Hexagonal Sc3Pt2Ag3 from first principles

The starting structure is a calculated one from the Alexandria database (agm005578508).

How was it computed?
r2SCAN: meta-GGA DFT (our DFT code), gave the structure
HSE06: hybrid DFT (our DFT code), at the r2SCAN geometry
PBEsol: plane-wave DFT (our DFT code), relaxed for itself
SevenNet-l3i5: machine-learned potential, relaxed for itself

Computing times, on virtual CPUs of a shared AMD EPYC server
Method | k-points | One run
r2SCAN (our DFT code) | 7×7×12 | 91 s on 1 CPU
r2SCAN (VASP) | 7×7×12 | not given
PBEsol (our DFT code) | 7×7×12 | 54 s on 1 CPU
r2SCAN+SOC (our DFT code) | 7×7×12 | 2.5 min on 2 CPUs
HSE06 (our DFT code) | 7×7×11 | 91 s on 12 CPUs
HSEsol (our DFT code) | 7×7×11 | 81 s on 12 CPUs
SevenNet-l3i5 | n/a | under 1 s on 1 CPU
One run is the wall time to compute the 8-atom cell from scratch, at fixed geometry with those k-points, plus any analysis of its bands, orbitals and charges, which differs between methods.

HSE06 tends to make a metal's bands too wide and its moments too large, so a GGA is often nearer to measurement. The density of states is a broadened average over interpolated bands, and can be 20% or more from the value at the Fermi level itself.

What does the calculation predict?
Property | Method and value
Formation energy (eV/atom) | r2SCAN gives −0.762, PBEsol gives −0.709, SevenNet-l3i5 gives −0.791
Volume per atom (Å³) | r2SCAN gives 18.85, PBEsol gives 18.31, SevenNet-l3i5 gives 19.58
Bulk modulus (GPa) | PBEsol gives 111, SevenNet-l3i5 gives 105
Density of states at E_F (states/eV per atom) | r2SCAN gives 0.67, HSE06 gives 0.56, PBEsol gives 0.68
Shear modulus (GPa) | PBEsol gives 43, SevenNet-l3i5 gives 32
Debye temperature from elasticity (K) | PBEsol gives 269, SevenNet-l3i5 gives 236
Highest phonon at Γ (cm⁻¹) | PBEsol gives 264, SevenNet-l3i5 gives 259

It has no band gap in r2SCAN. It has none in HSE06 or HSEsol either.

What is known of its stability?
At 0 K, PBEsol finds no imaginary vibration at the zone centre, though SevenNet-l3i5 finds it unstable, with imaginary vibration in a supercell of 32 atoms (down to 30i cm⁻¹).

Where are the atoms?
data_Sc3Pt2Ag3
_symmetry_space_group_name_H-M 'P-62m'
_symmetry_Int_Tables_number 189
_cell_length_a 7.282
_cell_length_b 7.282
_cell_length_c 3.284
_cell_angle_alpha 90
_cell_angle_beta 90
_cell_angle_gamma 120
loop_
_atom_site_label
_atom_site_fract_x
_atom_site_fract_y
_atom_site_fract_z
Sc1 0 0.5818 0
Ag1 0 0.2241 0.5
Pt1 0.3333 0.6667 0.5